Relaxed structures: MoSi4C5

A uniaxial stress strained MoSi4C5 along [0001]. Positive strain is tensile. Indices refer to the conventional cell of the ordered crystal (P3m1). The atoms and the rest of the lattice relaxed, so that the only stress is the imposed one.

MoSi4C5 (P3m1), -1.5% uniaxial strain along [0001], relaxed in PBEsol (VASP):
{"group": "P3m1", "cell": {"a": 3.095, "c": 12.896}, "sites": [["C", "1a", 0, 0, 0.05], ["C", "1a", 0, 0, 0.435], ["C", "1b", "1/3", "2/3", 0.2427], ["C", "1b", "1/3", "2/3", 0.8579], ["C", "1c", "2/3", "1/3", 0.6657], ["Mo", "1a", 0, 0, 0.5961], ["Si", "1a", 0, 0, 0.1967], ["Si", "1b", "1/3", "2/3", 0.0043], ["Si", "1b", "1/3", "2/3", 0.3899], ["Si", "1c", "2/3", "1/3", 0.812]]}

MoSi4C5 (P3m1), +1.5% uniaxial strain along [0001], relaxed in PBEsol (VASP):
{"group": "P3m1", "cell": {"a": 3.08, "c": 13.289}, "sites": [["C", "1a", 0, 0, 0.0505], ["C", "1a", 0, 0, 0.4357], ["C", "1b", "1/3", "2/3", 0.2428], ["C", "1b", "1/3", "2/3", 0.8588], ["C", "1c", "2/3", "1/3", 0.6668], ["Mo", "1a", 0, 0, 0.5955], ["Si", "1a", 0, 0, 0.1958], ["Si", "1b", "1/3", "2/3", 0.0036], ["Si", "1b", "1/3", "2/3", 0.3888], ["Si", "1c", "2/3", "1/3", 0.8117]]}

MoSi4C5 (P3m1), +3% uniaxial strain along [0001], relaxed in PBEsol (VASP):
{"group": "P3m1", "cell": {"a": 3.074, "c": 13.485}, "sites": [["C", "1a", 0, 0, 0.0507], ["C", "1a", 0, 0, 0.4358], ["C", "1b", "1/3", "2/3", 0.2428], ["C", "1b", "1/3", "2/3", 0.8591], ["C", "1c", "2/3", "1/3", 0.6674], ["Mo", "1a", 0, 0, 0.5951], ["Si", "1a", 0, 0, 0.1954], ["Si", "1b", "1/3", "2/3", 0.0034], ["Si", "1b", "1/3", "2/3", 0.3884], ["Si", "1c", "2/3", "1/3", 0.8117]]}

MoSi4C5 (P3m1), +3% uniaxial strain along [0001], other dimensions held, relaxed in PBEsol (VASP):
{"group": "P3m1", "cell": {"a": 3.087, "c": 13.485}, "sites": [["C", "1a", 0, 0, 0.0506], ["C", "1a", 0, 0, 0.4359], ["C", "1b", "1/3", "2/3", 0.2428], ["C", "1b", "1/3", "2/3", 0.8589], ["C", "1c", "2/3", "1/3", 0.667], ["Mo", "1a", 0, 0, 0.5954], ["Si", "1a", 0, 0, 0.1956], ["Si", "1b", "1/3", "2/3", 0.0035], ["Si", "1b", "1/3", "2/3", 0.3886], ["Si", "1c", "2/3", "1/3", 0.8117]]}
